Hexagonal LaZn3Si2 from first principles

This crystal was modelled from LaRu3Si2 (P6/mmm) by replacing Ru by Zn.

How was it computed?
We optimised the atoms and lattice with plane-wave PBEsol in VASP, keeping the symmetry. For comparison we relaxed it with the machine-learned potential SevenNet-l3i5.

Computing times, on virtual CPUs of a shared server
Method | k-points | One run
PBEsol (VASP) | 7×7×10 | not given
r2SCAN (GPAW) | 7×7×10 | 9.9 min on 4 CPUs
SevenNet-l3i5 | n/a | under 1 s on 1 CPU
One run is the wall time to compute the 6-atom cell from scratch, at fixed geometry with those k-points, plus any analysis of its bands, orbitals and charges, which differs between methods.

The density of states is a broadened average over interpolated bands, and can be 20% or more from the value at the Fermi level itself.

Where are the atoms?
The crystal is hexagonal (P6/mmm). Its primitive cell in fractional coordinates:
a, b, c = 5.55, 5.55, 3.968 Å; α, β, γ = 90°, 90°, 120°
Si 0.3333 0.6667 0
Si 0.6667 0.3333 0
Zn 0 0.5 0.5
Zn 0.5 0.5 0.5
Zn 0.5 0 0.5
La 0 0 0

What does the calculation predict?
Property | PBEsol | SevenNet-l3i5
Formation energy (eV/atom) | −0.219 | −0.222
Volume per atom (Å³) | 17.64 | 18.47
Density of states at E_F (states/eV per atom) | 0.45 | n/a

It has no band gap in PBEsol.

What is known of its stability?
At 0 K, SevenNet-l3i5 finds almost no stiffness against one strain.